Relaxed structures: VSn2Pt2Se10

In VSn2Pt2Se10, every Se atom was replaced by S or Te. Each began in the structure of VSn2Pt2Se10, and the atoms and the lattice relaxed within its symmetry.

VSn2Pt2S10 (P-3m1), held on the lattice of VSn2Pt2Se10, spin-polarized, relaxed in rev-vdW-DF2 (VASP):
{"group": "P-3m1", "cell": {"a": 3.769, "c": 27.793}, "sites": [["Pt", "2c", 0, 0, 0.0855], ["S", "2d", "1/3", "2/3", 0.1265], ["S", "2d", "1/3", "2/3", 0.3456], ["S", "2d", "1/3", "2/3", 0.5422], ["S", "2d", "1/3", "2/3", 0.7599], ["S", "2d", "1/3", "2/3", 0.9552], ["Sn", "2c", 0, 0, 0.293], ["V", "1b", 0, 0, 0.5]]}
